Relaxed structures: Ge8SiC

One point defect at a time was put into Ge8SiC: C vacancy; Ge vacancy (site 7 of 8). The perfect cell has 50 atoms. Its lattice was held, and the atoms relaxed.

A neutral C vacancy in Ge8SiC (Imm2), 50-atom cell, relaxed in r2SCAN:
49
Lattice="-3.8399 -7.6796 0 -7.6798 3.8398 0 -1.9199 5.7597 -13.6374" pbc="T T T"
Ge -9.59 0.004 -12.341
Ge -5.755 -0.007 -12.308
Ge -9.6 3.84 -12.324
Ge -5.764 3.847 -12.308
Ge -9.609 7.675 -12.341
Ge -11.52 0 -10.883
Ge -7.685 0 -10.856
Ge -3.835 3.839 -10.856
Ge -3.833 -0.036 -10.835
Ge -7.687 3.876 -10.835
Ge -7.68 -1.92 -9.384
Ge -11.523 1.872 -9.356
Ge -7.698 1.929 -9.405
Ge -3.822 1.91 -9.405
Ge -7.677 5.807 -9.356
Ge -5.76 1.92 -7.985
Ge -5.773 -1.955 -7.906
Ge -9.586 -1.885 -7.906
Ge -9.593 1.859 -7.911
Ge -1.927 1.981 -7.911
Ge -5.697 0.02 -6.496
Ge -9.6 3.84 -6.517
Ge -5.823 3.819 -6.496
Ge -5.995 -3.826 -6.34
Ge -9.365 -0.014 -6.34
C -3.818 0.147 -5.46
C -7.701 3.693 -5.46
C -7.528 -0.022 -5.434
C -3.992 3.862 -5.434
Ge -11.525 -2.171 -4.523
Ge -3.835 -1.669 -4.523
Ge -7.68 -1.92 -4.373
Ge -7.656 1.856 -4.396
Ge -3.863 1.984 -4.396
Ge -9.651 -1.929 -2.974
Ge -5.708 -1.91 -2.974
Ge -9.629 1.93 -2.989
Ge -1.89 1.909 -2.989
Ge -5.76 1.92 -2.907
Ge -9.587 -3.826 -1.475
Ge -5.715 -3.844 -1.527
Ge -9.644 0.004 -1.527
Ge -5.773 -0.014 -1.475
Ge -1.92 0 -1.502
Si -7.643 -3.834 -0.108
Si -3.84 -3.84 -0.067
Si -7.717 -0.006 -0.108
Si -3.841 -0.006 -0.09
Si -7.679 3.846 -0.09

A neutral C vacancy in Ge8SiC (Imm2), 50-atom cell, relaxed in PBEsol:
49
Lattice="-3.8396 -7.6664 0 -7.6793 3.8332 0 -1.9198 5.7498 -13.647" pbc="T T T"
Ge -9.588 0.007 -12.353
Ge -9.611 7.659 -12.353
Ge -5.754 -0.009 -12.319
Ge -9.599 3.833 -12.335
Ge -5.765 3.842 -12.319
Ge -11.519 0 -10.891
Ge -7.682 -0.001 -10.861
Ge -3.837 3.834 -10.861
Ge -3.832 -0.041 -10.84
Ge -7.687 3.874 -10.84
Ge -7.679 -1.917 -9.373
Ge -7.705 1.927 -9.401
Ge -3.814 1.906 -9.401
Ge -11.526 1.867 -9.346
Ge -7.672 5.799 -9.346
Ge -5.759 1.917 -7.99
Ge -5.776 -1.966 -7.891
Ge -9.583 -1.867 -7.891
Ge -9.594 1.838 -7.902
Ge -1.925 1.996 -7.902
Ge -5.701 0.022 -6.48
Ge -9.599 3.833 -6.511
Ge -5.818 3.811 -6.48
Ge -5.962 -3.821 -6.276
Ge -9.397 -0.013 -6.276
C -3.818 0.153 -5.468
C -7.701 3.68 -5.468
C -7.524 -0.022 -5.426
C -3.995 3.855 -5.426
Ge -11.528 -2.117 -4.609
Ge -3.831 -1.716 -4.609
Ge -7.679 -1.917 -4.378
Ge -7.658 1.859 -4.41
Ge -3.861 1.974 -4.41
Ge -9.676 -1.923 -2.993
Ge -5.683 -1.91 -2.993
Ge -9.648 1.932 -3.007
Ge -1.871 1.901 -3.007
Ge -5.759 1.917 -2.908
Ge -9.587 -3.81 -1.485
Ge -5.713 -3.84 -1.543
Ge -9.646 0.007 -1.543
Ge -5.772 -0.023 -1.485
Ge -1.92 0 -1.515
Si -7.639 -3.825 -0.116
Si -3.84 -3.833 -0.071
Si -7.72 -0.008 -0.116
Si -3.839 -0.003 -0.095
Si -7.68 3.837 -0.095

A neutral Ge vacancy (site 7 of 8) in Ge8SiC (Imm2), 50-atom cell, relaxed in r2SCAN:
49
Lattice="-3.8399 -7.6796 0 -7.6798 3.8398 0 -1.9199 5.7597 -13.6374" pbc="T T T"
Ge -10.034 0.005 -12.318
Ge -5.871 -0.039 -12.296
Ge -9.6 3.84 -12.305
Ge -5.649 3.878 -12.296
Ge -9.165 7.675 -12.318
Ge -7.925 0.046 -10.88
Ge -3.595 3.794 -10.88
Ge -11.564 3.588 -10.823
Ge -7.635 4.092 -10.823
Ge -7.68 -1.92 -9.403
Ge -11.523 1.447 -9.418
Ge -3.804 1.8 -9.414
Ge -7.715 2.04 -9.414
Ge -7.676 6.232 -9.418
Ge -9.626 -1.915 -7.965
Ge -5.734 -1.925 -7.965
Ge -9.635 1.919 -7.957
Ge -5.76 1.92 -7.993
Ge -1.885 1.921 -7.957
Ge -5.846 -3.838 -6.489
Ge -9.514 -0.002 -6.489
Ge -5.722 0.009 -6.498
Ge -9.6 3.84 -6.479
Ge -5.797 3.831 -6.498
C -11.52 0 -5.471
C -7.635 -0.005 -5.437
C -3.837 0.021 -5.445
C -7.683 3.819 -5.445
C -3.885 3.845 -5.437
Ge -3.84 -1.951 -4.42
Ge -11.519 -1.889 -4.42
Ge -7.68 -1.92 -4.402
Ge -7.663 1.912 -4.381
Ge -3.857 1.928 -4.381
Ge -5.757 -1.963 -2.956
Ge -9.602 -1.877 -2.956
Ge -9.612 1.917 -2.943
Ge -5.76 1.92 -2.897
Ge -1.907 1.923 -2.943
Ge -5.751 -3.861 -1.458
Ge -9.6 -3.78 -1.504
Ge -5.759 -0.059 -1.504
Ge -9.608 0.021 -1.458
Ge -1.92 0 -1.493
Si -7.699 -3.851 -0.072
Si -7.66 0.011 -0.072
Si -3.847 0.024 -0.085
Si -7.673 3.816 -0.085
Si -3.84 -3.84 -0.026

A neutral Ge vacancy (site 7 of 8) in Ge8SiC (Imm2), 50-atom cell, relaxed in PBEsol:
49
Lattice="-3.8396 -7.6664 0 -7.6793 3.8332 0 -1.9198 5.7498 -13.647" pbc="T T T"
Ge -10.069 0.005 -12.266
Ge -5.872 -0.042 -12.303
Ge -9.599 3.833 -12.32
Ge -5.647 3.875 -12.303
Ge -9.13 7.661 -12.266
Ge -7.925 0.045 -10.885
Ge -3.594 3.789 -10.885
Ge -11.563 3.584 -10.828
Ge -7.635 4.083 -10.828
Ge -11.523 1.411 -9.484
Ge -7.676 6.255 -9.484
Ge -7.679 -1.917 -9.395
Ge -3.8 1.796 -9.412
Ge -7.719 2.037 -9.412
Ge -9.65 -1.914 -7.982
Ge -5.708 -1.919 -7.982
Ge -9.66 1.917 -7.973
Ge -5.759 1.917 -7.992
Ge -1.859 1.916 -7.973
Ge -5.831 -3.83 -6.488
Ge -9.527 -0.003 -6.488
Ge -5.721 0.006 -6.489
Ge -9.599 3.833 -6.473
Ge -5.798 3.827 -6.489
C -11.519 0 -5.484
C -3.836 0.024 -5.451
C -7.683 3.809 -5.451
C -7.638 -0.008 -5.447
C -3.881 3.841 -5.447
Ge -11.517 -1.889 -4.442
Ge -7.679 -1.917 -4.425
Ge -3.841 -1.944 -4.442
Ge -7.662 1.906 -4.401
Ge -3.856 1.927 -4.401
Ge -5.759 -1.958 -2.962
Ge -9.6 -1.875 -2.962
Ge -9.614 1.916 -2.952
Ge -1.905 1.917 -2.952
Ge -5.759 1.917 -2.902
Ge -5.754 -3.857 -1.459
Ge -9.6 -3.777 -1.497
Ge -5.758 -0.057 -1.497
Ge -9.604 0.023 -1.459
Ge -1.92 0 -1.488
Si -7.699 -3.866 -0.056
Si -7.659 0.032 -0.056
Si -3.846 0.045 -0.068
Si -7.673 3.788 -0.068
Si -3.84 -3.833 -0.027
